Computed properties of Ba2NdIn (Fm-3m)

Ba2NdIn was derived from Sr2LaIn (Fm-3m; itself made from LiCa2In by substitution) by replacing La by Nd, then replacing Sr by Ba.

How was it computed?
VASP relaxed the cell in PBE, with PBE PAW potentials (In_d, Ba_sv, Nd), a 500 eV cutoff, Gaussian smearing of 0.1 eV. A copy was also relaxed with the machine-learned potential MACE-MPA-0.

Computing times, on virtual CPUs of a shared server
Method | k-points | One run
PBE (VASP) | 7×7×7 | 2.1 min on 4 CPUs
MACE-MPA-0 | n/a | under 1 s on 1 CPU
One run is the wall time to compute the 4-atom cell from scratch, at fixed geometry with those k-points, plus any analysis of its bands, orbitals and charges, which differs between methods.

A machine-learned potential finds that this structure, once disturbed, distorts and gains at least 137 meV per atom. The density of states is a broadened average over interpolated bands, and can be 20% or more from the value at the Fermi level itself. PBE: Without U the 4f levels lie too near the Fermi level. The Fermi velocity is from interpolated bands, which at times puts it 10 to 20% too low. The spins were started parallel, and another order may lie lower.

Where are the atoms?
The crystal is cubic (Fm-3m). Its primitive cell in POSCAR format:
Ba2NdIn
1.0
0 4.3595 4.3595
4.3595 0 4.3595
4.3595 4.3595 0
Ba In Nd
2 1 1
Direct
0.75 0.75 0.75
0.25 0.25 0.25
0.5 0.5 0.5
0 0 0

What is known of its stability?
At 0 K, MACE-MPA-0 finds almost no stiffness against one strain. In PBE it is unstable against its elements.

What does the calculation predict?
Property | Method and value
Formation energy (eV/atom) | PBE gives 0.090, MACE-MPA-0 gives 0.016
Spin moment per atom (μB) | PBE gives 1.10
Volume per atom (Å³) | PBE gives 41.43, MACE-MPA-0 gives 39.90
Density of states at E_F (states/eV per atom) | PBE gives 5.08
Mean Fermi velocity (10⁵ m/s) | PBE gives 0.7

It has no band gap in PBE, and the states at the Fermi level are mainly Nd f.